Relaxed structures: Ti4ZrSe10

In Ti4ZrSe10, every Se atom was replaced by S or Te. Each began in the structure of Ti4ZrSe10, and the atoms and the lattice relaxed within its symmetry.

Ti4ZrSe10 (P-3m1), relaxed in optPBE-vdW (VASP):
{"group": "P-3m1", "cell": {"a": 3.621, "c": 31.217}, "sites": [["Se", "2d", "1/3", "2/3", 0.148], ["Se", "2d", "1/3", "2/3", 0.3461], ["Se", "2d", "1/3", "2/3", 0.5538], ["Se", "2d", "1/3", "2/3", 0.7518], ["Se", "2d", "1/3", "2/3", 0.9499], ["Ti", "2c", 0, 0, 0.099], ["Ti", "2c", 0, 0, 0.2971], ["Zr", "1b", 0, 0, 0.5]]}

Ti4ZrS10 (P-3m1), relaxed in rev-vdW-DF2 (VASP):
{"group": "P-3m1", "cell": {"a": 3.448, "c": 28.273}, "sites": [["S", "2d", "1/3", "2/3", 0.1483], ["S", "2d", "1/3", "2/3", 0.3461], ["S", "2d", "1/3", "2/3", 0.555], ["S", "2d", "1/3", "2/3", 0.753], ["S", "2d", "1/3", "2/3", 0.9507], ["Ti", "2c", 0, 0, 0.0988], ["Ti", "2c", 0, 0, 0.2965], ["Zr", "1b", 0, 0, 0.5]]}

Ti4ZrS10 (P-3m1), relaxed in optPBE-vdW (VASP):
{"group": "P-3m1", "cell": {"a": 3.493, "c": 29.369}, "sites": [["S", "2d", "1/3", "2/3", 0.1465], ["S", "2d", "1/3", "2/3", 0.3444], ["S", "2d", "1/3", "2/3", 0.5527], ["S", "2d", "1/3", "2/3", 0.7508], ["S", "2d", "1/3", "2/3", 0.9487], ["Ti", "2c", 0, 0, 0.0989], ["Ti", "2c", 0, 0, 0.2968], ["Zr", "1b", 0, 0, 0.5]]}

Ti4ZrTe10 (P-3m1), relaxed in rev-vdW-DF2 (VASP):
{"group": "P-3m1", "cell": {"a": 3.791, "c": 32.622}, "sites": [["Te", "2d", "1/3", "2/3", 0.1511], ["Te", "2d", "1/3", "2/3", 0.3489], ["Te", "2d", "1/3", "2/3", 0.5576], ["Te", "2d", "1/3", "2/3", 0.7554], ["Te", "2d", "1/3", "2/3", 0.9533], ["Ti", "2c", 0, 0, 0.0989], ["Ti", "2c", 0, 0, 0.2968], ["Zr", "1b", 0, 0, 0.5]]}

Ti4ZrTe10 (P-3m1), relaxed in optPBE-vdW (VASP):
{"group": "P-3m1", "cell": {"a": 3.857, "c": 33.605}, "sites": [["Te", "2d", "1/3", "2/3", 0.1494], ["Te", "2d", "1/3", "2/3", 0.3473], ["Te", "2d", "1/3", "2/3", 0.5557], ["Te", "2d", "1/3", "2/3", 0.7539], ["Te", "2d", "1/3", "2/3", 0.9517], ["Ti", "2c", 0, 0, 0.0988], ["Ti", "2c", 0, 0, 0.2967], ["Zr", "1b", 0, 0, 0.5]]}

Ti4ZrS10 (P-3m1), held on the lattice of Ti4ZrSe10, relaxed in r2SCAN+D3(BJ) (VASP):
{"group": "P-3m1", "cell": {"a": 3.592, "c": 30.192}, "sites": [["S", "2d", "1/3", "2/3", 0.1431], ["S", "2d", "1/3", "2/3", 0.3406], ["S", "2d", "1/3", "2/3", 0.5491], ["S", "2d", "1/3", "2/3", 0.748], ["S", "2d", "1/3", "2/3", 0.9454], ["Ti", "2c", 0, 0, 0.0988], ["Ti", "2c", 0, 0, 0.2963], ["Zr", "1b", 0, 0, 0.5]]}

Ti4ZrS10 (P-3m1), held on the lattice of Ti4ZrSe10, relaxed in rev-vdW-DF2 (VASP):
{"group": "P-3m1", "cell": {"a": 3.571, "c": 29.975}, "sites": [["S", "2d", "1/3", "2/3", 0.1441], ["S", "2d", "1/3", "2/3", 0.3418], ["S", "2d", "1/3", "2/3", 0.5502], ["S", "2d", "1/3", "2/3", 0.7487], ["S", "2d", "1/3", "2/3", 0.9464], ["Ti", "2c", 0, 0, 0.0989], ["Ti", "2c", 0, 0, 0.2965], ["Zr", "1b", 0, 0, 0.5]]}

Ti4ZrS10 (P-3m1), held on the lattice of Ti4ZrSe10, relaxed in optPBE-vdW (VASP):
{"group": "P-3m1", "cell": {"a": 3.621, "c": 31.21}, "sites": [["S", "2d", "1/3", "2/3", 0.1421], ["S", "2d", "1/3", "2/3", 0.3396], ["S", "2d", "1/3", "2/3", 0.548], ["S", "2d", "1/3", "2/3", 0.7471], ["S", "2d", "1/3", "2/3", 0.9445], ["Ti", "2c", 0, 0, 0.0988], ["Ti", "2c", 0, 0, 0.2963], ["Zr", "1b", 0, 0, 0.5]]}
